Relaxed structures from a DFT study of Cl on O's site in Al2O3 (R-3c)

They can include metastable forms and reference structures, such as a clean host or a free molecule. Learned potentials proposed many of the starting structures, and made any amorphous part.

A periodic cell (Al32ClO47, net moment 1 μB), relaxed in HSE06:
80
Lattice="-4.7595 -8.2436 0 -9.5189 0 0 -4.7595 -2.7479 -8.6638" pbc="T T T"
Al -14.239 -8.217 -8.408
Al -9.53 -8.161 -8.447
Al -11.835 -4.126 -8.435
Al -7.182 -4.139 -8.442
O -13.358 -9.591 -7.56
O -8.508 -9.459 -7.615
O -11.155 -8.351 -7.557
O -15.884 -8.235 -7.613
O -8.782 -6.718 -7.574
O -10.973 -5.492 -7.551
O -6.207 -5.451 -7.559
O -13.49 -4.315 -7.585
O -8.803 -4.223 -7.566
Al -4.754 -2.706 -7.639
O -11.123 -2.572 -7.609
O -6.523 -2.64 -7.557
O -13.543 -6.756 -7.55
Al -11.906 -6.879 -6.705
Al -7.136 -6.772 -6.715
Al -9.49 -2.734 -6.72
Al -16.487 -9.372 -6.374
Al -11.857 -9.631 -6.195
Al -9.529 -5.5 -6.245
Al -14.285 -5.444 -6.183
Cl -12.785 -2.787 -5.539
O -14.976 -9.698 -5.409
O -12.629 -8.145 -5.375
O -7.846 -8.094 -5.417
O -15.198 -6.862 -5.382
O -10.438 -6.872 -5.392
O -12.613 -5.646 -5.362
O -7.888 -5.609 -5.403
O -10.225 -4.031 -5.38
O -8.077 -2.751 -5.384
O -10.297 -9.692 -5.312
O -5.542 -4.077 -5.288
Al -9.51 -8.256 -4.567
Al -7.177 -4.152 -4.552
Al -14.272 -8.233 -4.5
Al -11.768 -4.319 -4.42
Al -11.904 -6.948 -4.06
Al -7.132 -6.876 -4.063
Al -4.926 -2.762 -4.068
Al -9.505 -2.741 -4.066
O -10.963 -8.253 -3.207
O -6.224 -8.253 -3.223
O -13.551 -6.993 -3.207
O -8.781 -6.995 -3.236
O -11.154 -5.465 -3.184
O -6.446 -5.388 -3.209
O -8.617 -4.137 -3.228
O -3.828 -4.127 -3.228
O -11.16 -2.908 -3.234
O -6.478 -2.865 -3.193
O -8.804 -1.263 -3.211
O -4.037 -1.289 -3.241
Al -9.497 -5.515 -2.376
Al -4.77 -5.489 -2.423
Al -7.158 -1.368 -2.391
Al -2.387 -1.393 -2.421
Al -9.513 -8.257 -1.923
Al -11.908 -4.103 -1.871
Al -7.146 -4.116 -1.904
Al -14.299 -8.24 -1.772
O -7.871 -8.358 -1.078
O -12.526 -8.346 -1.105
O -10.21 -6.751 -1.072
O -5.553 -6.656 -1.106
O -12.823 -5.475 -1.092
O -8.067 -5.475 -1.057
O -10.244 -4.24 -1.07
O -5.489 -4.194 -1.069
O -7.865 -2.633 -1.065
O -3.133 -2.639 -1.064
O -10.495 -1.471 -1.11
O -5.662 -1.384 -1.066
Al -11.861 -6.833 -0.305
Al -7.176 -6.85 -0.223
Al -9.509 -2.779 -0.223
Al -4.763 -2.733 -0.221

A periodic cell (Al32ClO47, charge +1), relaxed in DD-RSH-CAM:
80
Lattice="-4.7595 -8.2436 0 -9.5189 0 0 -4.7595 -2.7479 -8.6638" pbc="T T T"
Al -14.248 -8.207 -8.431
Al -9.525 -8.218 -8.424
Al -11.897 -4.1 -8.41
Al -7.167 -4.113 -8.442
O -13.359 -9.589 -7.577
O -8.583 -9.581 -7.603
O -11.17 -8.348 -7.572
O -15.909 -8.239 -7.636
O -13.541 -6.723 -7.562
O -8.796 -6.728 -7.581
O -10.981 -5.471 -7.556
O -6.208 -5.443 -7.576
O -13.563 -4.195 -7.576
O -8.799 -4.224 -7.576
O -11.137 -2.567 -7.61
O -6.47 -2.615 -7.609
Al -4.879 -2.705 -6.86
Al -11.892 -6.861 -6.727
Al -7.142 -6.765 -6.742
Al -9.497 -2.741 -6.739
Al -16.484 -9.364 -6.417
Al -11.926 -9.596 -6.25
Al -9.517 -5.5 -6.257
Al -14.26 -5.473 -6.232
O -14.964 -9.693 -5.443
O -10.253 -9.744 -5.427
O -12.626 -8.133 -5.397
O -7.845 -8.095 -5.444
O -15.197 -6.851 -5.411
O -10.437 -6.881 -5.404
O -12.605 -5.639 -5.372
O -7.865 -5.599 -5.418
O -10.207 -4.039 -5.372
O -5.496 -3.988 -5.389
Cl -12.672 -2.741 -5.41
O -8.062 -2.743 -5.407
Al -9.499 -8.257 -4.583
Al -14.277 -8.229 -4.556
Al -7.167 -4.135 -4.565
Al -11.726 -4.367 -4.399
Al -11.899 -6.965 -4.072
Al -7.132 -6.867 -4.089
Al -9.499 -2.745 -4.076
Al -4.881 -2.782 -3.956
O -6.223 -8.257 -3.259
O -8.781 -7.004 -3.253
O -10.967 -8.286 -3.238
O -13.552 -6.998 -3.235
O -11.151 -5.487 -3.176
O -6.413 -5.379 -3.242
O -8.599 -4.138 -3.237
O -3.823 -4.148 -3.212
O -11.137 -2.917 -3.204
O -6.471 -2.868 -3.205
O -8.799 -1.261 -3.239
O -4.047 -1.289 -3.238
Al -9.488 -5.522 -2.385
Al -4.765 -5.511 -2.392
Al -7.168 -1.373 -2.371
Al -2.379 -1.386 -2.406
Al -9.522 -8.252 -1.92
Al -14.297 -8.245 -1.926
Al -7.152 -4.117 -1.903
Al -11.899 -4.112 -1.843
O -12.635 -8.356 -1.085
O -7.875 -8.36 -1.091
O -10.233 -6.755 -1.081
O -5.496 -6.758 -1.078
O -12.831 -5.491 -1.076
O -8.061 -5.492 -1.075
O -10.232 -4.229 -1.069
O -5.495 -4.227 -1.073
O -7.877 -2.625 -1.06
O -3.117 -2.627 -1.065
O -10.455 -1.365 -1.08
O -5.695 -1.372 -1.07
Al -11.9 -6.869 -0.307
Al -7.153 -6.865 -0.247
Al -9.523 -2.729 -0.23
Al -4.778 -2.737 -0.226

A periodic cell (Al32ClO47, net moment 1 μB), relaxed in DD-RSH-CAM:
80
Lattice="-4.7595 -8.2436 0 -9.5189 0 0 -4.7595 -2.7479 -8.6638" pbc="T T T"
Al -9.529 -8.153 -8.451
Al -14.24 -8.214 -8.405
Al -11.829 -4.133 -8.442
Al -7.184 -4.137 -8.445
Al -4.743 -2.71 -7.713
O -13.351 -9.591 -7.562
O -8.512 -9.469 -7.64
O -11.153 -8.349 -7.554
O -15.881 -8.241 -7.602
O -13.543 -6.754 -7.55
O -8.783 -6.714 -7.571
O -6.209 -5.45 -7.556
O -13.498 -4.312 -7.601
O -8.8 -4.221 -7.563
O -11.123 -2.571 -7.61
O -6.502 -2.63 -7.572
O -10.969 -5.489 -7.548
Al -11.906 -6.878 -6.702
Al -7.136 -6.769 -6.71
Al -9.488 -2.729 -6.722
Al -16.484 -9.374 -6.376
Al -11.85 -9.629 -6.189
Al -9.529 -5.499 -6.242
Al -14.292 -5.442 -6.176
Cl -12.792 -2.782 -5.533
O -14.972 -9.695 -5.413
O -12.629 -8.14 -5.373
O -7.844 -8.095 -5.421
O -15.201 -6.862 -5.378
O -10.44 -6.872 -5.393
O -12.613 -5.646 -5.364
O -7.887 -5.612 -5.402
O -10.224 -4.032 -5.376
O -8.077 -2.752 -5.387
O -10.312 -9.682 -5.286
O -5.547 -4.087 -5.268
Al -9.513 -8.254 -4.561
Al -14.272 -8.235 -4.495
Al -7.18 -4.158 -4.548
Al -11.767 -4.32 -4.419
Al -11.906 -6.951 -4.061
Al -7.13 -6.88 -4.062
Al -4.937 -2.76 -4.068
Al -9.506 -2.744 -4.066
O -6.223 -8.257 -3.222
O -10.963 -8.248 -3.199
O -13.553 -6.997 -3.206
O -8.779 -6.998 -3.236
O -11.152 -5.462 -3.193
O -6.45 -5.389 -3.203
O -8.614 -4.137 -3.229
O -3.827 -4.13 -3.22
O -11.163 -2.911 -3.235
O -6.478 -2.868 -3.184
O -8.804 -1.266 -3.212
O -4.039 -1.286 -3.234
Al -9.499 -5.516 -2.377
Al -4.77 -5.49 -2.423
Al -7.158 -1.367 -2.391
Al -2.389 -1.394 -2.419
Al -9.511 -8.258 -1.923
Al -11.913 -4.102 -1.871
Al -7.144 -4.116 -1.903
Al -14.3 -8.242 -1.769
O -12.514 -8.352 -1.111
O -7.87 -8.356 -1.075
O -10.209 -6.746 -1.076
O -5.554 -6.646 -1.108
O -12.818 -5.475 -1.093
O -8.072 -5.473 -1.057
O -10.247 -4.242 -1.068
O -5.488 -4.191 -1.063
O -7.865 -2.633 -1.066
O -3.133 -2.638 -1.061
O -10.504 -1.479 -1.113
O -5.659 -1.386 -1.061
Al -11.858 -6.836 -0.311
Al -7.177 -6.843 -0.222
Al -9.51 -2.783 -0.224
Al -4.76 -2.732 -0.218

A periodic cell (Al32ClO47, charge -1), relaxed in DD-RSH-CAM:
80
Lattice="-4.7595 -8.2436 0 -9.5189 0 0 -4.7595 -2.7479 -8.6638" pbc="T T T"
Al -9.531 -8.157 -8.464
Al -7.176 -4.14 -8.454
Al -14.239 -8.218 -8.405
Al -11.828 -4.125 -8.45
Al -4.757 -2.717 -7.835
O -13.357 -9.588 -7.564
O -8.495 -9.453 -7.616
O -15.877 -8.239 -7.602
O -13.543 -6.762 -7.552
O -8.782 -6.718 -7.569
O -6.209 -5.454 -7.552
O -13.484 -4.332 -7.574
O -8.797 -4.225 -7.563
O -11.113 -2.571 -7.603
O -11.153 -8.346 -7.549
O -10.969 -5.489 -7.547
O -6.53 -2.635 -7.529
Al -11.91 -6.88 -6.698
Al -7.133 -6.773 -6.707
Al -9.484 -2.729 -6.718
Al -16.495 -9.374 -6.379
Al -9.528 -5.501 -6.251
Al -11.84 -9.64 -6.188
Al -14.287 -5.427 -6.181
Cl -12.796 -2.791 -5.539
O -14.978 -9.696 -5.409
O -12.625 -8.144 -5.371
O -7.847 -8.088 -5.416
O -15.202 -6.857 -5.376
O -10.436 -6.867 -5.392
O -12.606 -5.649 -5.362
O -7.893 -5.611 -5.404
O -10.22 -4.037 -5.381
O -8.083 -2.757 -5.381
O -10.32 -9.677 -5.259
O -5.553 -4.093 -5.251
Al -9.513 -8.251 -4.554
Al -14.271 -8.235 -4.452
Al -7.185 -4.158 -4.544
Al -11.764 -4.321 -4.419
Al -11.908 -6.948 -4.059
Al -7.129 -6.88 -4.061
Al -4.94 -2.759 -4.069
Al -9.505 -2.739 -4.067
O -11.169 -2.933 -3.256
O -6.236 -8.257 -3.23
O -10.941 -8.242 -3.215
O -13.547 -6.98 -3.218
O -8.776 -6.991 -3.229
O -11.151 -5.465 -3.189
O -6.465 -5.37 -3.224
O -8.623 -4.136 -3.224
O -3.829 -4.135 -3.224
O -6.482 -2.863 -3.186
O -8.793 -1.275 -3.227
O -4.032 -1.285 -3.233
Al -9.498 -5.513 -2.367
Al -4.78 -5.491 -2.44
Al -7.157 -1.357 -2.406
Al -2.38 -1.406 -2.434
Al -9.509 -8.261 -1.914
Al -11.915 -4.101 -1.868
Al -7.139 -4.111 -1.897
Al -14.317 -8.24 -1.595
O -12.394 -8.346 -1.152
O -5.62 -6.525 -1.164
O -10.559 -1.606 -1.177
O -7.862 -8.357 -1.071
O -10.197 -6.745 -1.068
O -12.819 -5.475 -1.093
O -8.077 -5.463 -1.052
O -10.25 -4.258 -1.065
O -5.489 -4.157 -1.062
O -3.159 -2.656 -1.059
O -7.864 -2.629 -1.065
O -5.632 -1.396 -1.06
Al -11.855 -6.838 -0.308
Al -7.168 -6.839 -0.22
Al -9.512 -2.782 -0.228
Al -4.76 -2.731 -0.214

A periodic cell (Al32ClO47, net moment 1 μB), relaxed in DD-RSH-CAM:
80
Lattice="-4.7595 -8.2436 0 -9.5189 0 0 -4.7595 -2.7479 -8.6638" pbc="T T T"
Al -14.237 -8.217 -8.404
Al -9.53 -8.154 -8.446
Al -11.824 -4.131 -8.437
Al -7.182 -4.141 -8.441
Al -4.741 -2.711 -7.794
O -13.345 -9.594 -7.564
O -8.518 -9.482 -7.647
O -15.885 -8.248 -7.608
O -13.544 -6.751 -7.552
O -8.782 -6.719 -7.567
O -13.501 -4.3 -7.609
O -8.795 -4.225 -7.559
O -11.117 -2.572 -7.603
O -6.486 -2.631 -7.58
O -11.152 -8.348 -7.547
O -10.968 -5.489 -7.544
O -6.207 -5.452 -7.549
Al -11.909 -6.878 -6.696
Al -7.134 -6.776 -6.707
Al -9.482 -2.732 -6.717
Al -16.485 -9.381 -6.376
Al -11.835 -9.633 -6.189
Al -9.528 -5.502 -6.238
Al -14.296 -5.43 -6.175
Cl -12.797 -2.787 -5.532
O -14.97 -9.699 -5.411
O -12.625 -8.138 -5.373
O -7.845 -8.1 -5.421
O -15.204 -6.864 -5.379
O -10.44 -6.869 -5.384
O -12.613 -5.644 -5.362
O -7.888 -5.616 -5.395
O -10.219 -4.031 -5.372
O -8.072 -2.753 -5.386
O -10.321 -9.678 -5.256
O -5.551 -4.096 -5.246
Al -9.511 -8.254 -4.552
Al -14.269 -8.232 -4.513
Al -7.182 -4.158 -4.539
Al -11.766 -4.319 -4.413
Al -11.903 -6.947 -4.056
Al -7.13 -6.878 -4.059
Al -4.943 -2.759 -4.062
Al -9.505 -2.742 -4.064
O -6.217 -8.259 -3.222
O -10.964 -8.243 -3.187
O -13.557 -6.997 -3.205
O -8.779 -6.997 -3.231
O -11.151 -5.461 -3.186
O -6.45 -5.393 -3.192
O -8.615 -4.137 -3.225
O -3.822 -4.13 -3.216
O -11.159 -2.91 -3.229
O -6.482 -2.87 -3.177
O -8.803 -1.258 -3.21
O -4.038 -1.283 -3.227
Al -9.497 -5.515 -2.37
Al -4.768 -5.486 -2.416
Al -7.153 -1.369 -2.385
Al -2.391 -1.397 -2.414
Al -9.512 -8.258 -1.916
Al -11.91 -4.104 -1.869
Al -7.142 -4.117 -1.897
Al -14.3 -8.244 -1.812
O -7.871 -8.358 -1.073
O -12.507 -8.35 -1.102
O -10.205 -6.745 -1.069
O -5.555 -6.644 -1.1
O -12.819 -5.474 -1.092
O -8.07 -5.473 -1.051
O -10.244 -4.244 -1.064
O -5.485 -4.193 -1.057
O -7.861 -2.635 -1.064
O -3.132 -2.642 -1.054
O -10.504 -1.486 -1.111
O -5.656 -1.388 -1.054
Al -11.853 -6.83 -0.307
Al -7.178 -6.845 -0.221
Al -9.505 -2.785 -0.223
Al -4.757 -2.734 -0.215
